Relaxed structures: BaAu2Pb2

In BaAu2Pb2, every Pb atom was replaced by As or Bi. Each began in the structure of BaAu2Pb2, and the atoms and the lattice relaxed within its symmetry.

BaAu2Pb2 (P21/m), relaxed in r2SCAN (VASP):
{"group": "P2_1/m", "cell": {"a": 5.036, "b": 4.887, "c": 11.597, "beta": 91.79}, "sites": [["Au", "2e", 0.1818, 0.25, 0.0006], ["Au", "2e", 0.2527, 0.75, 0.6361], ["Ba", "2e", 0.2333, 0.75, 0.2411], ["Pb", "2e", 0.2525, 0.25, 0.4971], ["Pb", "2e", 0.3076, 0.75, 0.8804]]}

BaAu2Pb2 (P21/m), relaxed in PBEsol (VASP):
{"group": "P2_1/m", "cell": {"a": 4.982, "b": 4.818, "c": 11.496, "beta": 91.93}, "sites": [["Au", "2e", 0.1764, 0.25, 0.0003], ["Au", "2e", 0.2534, 0.75, 0.6372], ["Ba", "2e", 0.2307, 0.75, 0.2416], ["Pb", "2e", 0.2529, 0.25, 0.4966], ["Pb", "2e", 0.3137, 0.75, 0.8805]]}

BaAu2As2 (P21/m), relaxed in PBEsol (VASP):
{"group": "P2_1/m", "cell": {"a": 4.724, "b": 4.641, "c": 10.222, "beta": 90.43}, "sites": [["As", "2e", 0.2489, 0.25, 0.4988], ["As", "2e", 0.299, 0.75, 0.8741], ["Au", "2e", 0.1982, 0.25, 0.9968], ["Au", "2e", 0.2497, 0.75, 0.6207], ["Ba", "2e", 0.2526, 0.75, 0.2514]]}
